Crystal record: Ba3Ca4 (I4/mmm)

The starting structure is a calculated one from the Alexandria database (agm005533498).

How was it computed?
The geometry is from r2SCAN (VASP, 520 eV cutoff) under symmetry constraints. Single-point runs followed with BEEF-vdW (VASP). Values from PBEsol (VASP) and the machine-learned potential PET-MAD-S 1.6 follow a separate relaxation.

Computing times, on virtual CPUs of a shared AMD EPYC server
Method | k-points | One run
r2SCAN (VASP) | 8×8×8 | 2.9 min on 16 CPUs
PBEsol (VASP) | 8×8×8 | 3.3 min on 6 CPUs
BEEF-vdW (VASP) | 8×8×8 | 7 min on 4 CPUs
PET-MAD-S 1.6 | n/a | under 1 s on 1 CPU
One run is the wall time to compute the 7-atom cell from scratch, at fixed geometry with those k-points, plus any analysis of its bands, orbitals and charges, which differs between methods.

BEEF-vdW is a GGA with nonlocal correlation for dispersion forces, fitted with surface chemistry in mind. The density of states is a broadened average over interpolated bands, and can be 20% or more from the value at the Fermi level itself.

Where are the atoms?
The crystal is tetragonal (I4/mmm). Its primitive cell in extended XYZ format, in Å:
7
Lattice="0 -4.8145 0 -4.8145 0 0 2.4072 -2.4072 -15.7548" pbc="T T T"
Ca -2.407 -2.407 -11.519
Ca 0 -4.814 -4.236
Ca -2.407 -2.407 -2.325
Ca 0 -4.814 -13.43
Ba 0 0 0
Ba -2.407 -2.407 -6.528
Ba 0 -4.814 -9.227

What does the calculation predict?
Property | Method and value
Formation energy (eV/atom) | r2SCAN gives 0.033, PBEsol gives 0.024, PET-MAD-S 1.6 gives 0.025
Volume per atom (Å³) | r2SCAN gives 52.17, PBEsol gives 47.67, PET-MAD-S 1.6 gives 51.59
Bulk modulus (GPa) | PET-MAD-S 1.6 gives 12
Density of states at E_F (states/eV per atom) | r2SCAN gives 1.21, PBEsol gives 1.40, BEEF-vdW gives 1.39

It has no band gap in r2SCAN, and the states at the Fermi level are mainly Ca d and Ba d.

What is known of its stability?
At 0 K, PET-MAD-S 1.6 finds no imaginary vibration in a supercell of 28 atoms. In r2SCAN it is unstable against its elements.